Relaxed structures: Co23B6

In Co23B6, one Co atom in 23 (next to 4 Co) was replaced by Fe or Ni. All runs used one cell of 29 atoms, in which the atoms and the lattice relaxed.

Fe substituting for Co (next to 4 Co) in Co23B6 (Fm-3m), 1 in 23, spin-polarized, relaxed in PBEsol (VASP):
{"group": "F-43m", "cell": {"a": 10.27}, "sites": [["B", "24f", 0, 0, 0.2239], ["Co", "4b", 0, 0, 0.5], ["Co", "4d", 0.25, 0.25, 0.75], ["Co", "16e", 0.1192, 0.1192, 0.1192], ["Co", "16e", 0.1206, 0.1206, 0.8794], ["Co", "48h", 0.0001, 0.1689, 0.6689], ["Fe", "4c", 0.25, 0.25, 0.25]]}

Ni substituting for Co (next to 4 Co) in Co23B6 (Fm-3m), 1 in 23, spin-polarized, relaxed in PBEsol (VASP):
{"group": "F-43m", "cell": {"a": 10.27}, "sites": [["B", "24f", 0, 0, 0.2233], ["Co", "4b", 0, 0, 0.5], ["Co", "4d", 0.25, 0.25, 0.75], ["Co", "16e", 0.1198, 0.1198, 0.8802], ["Co", "16e", 0.1203, 0.1203, 0.1203], ["Co", "48h", 0, 0.1687, 0.6687], ["Ni", "4c", 0.25, 0.25, 0.25]]}
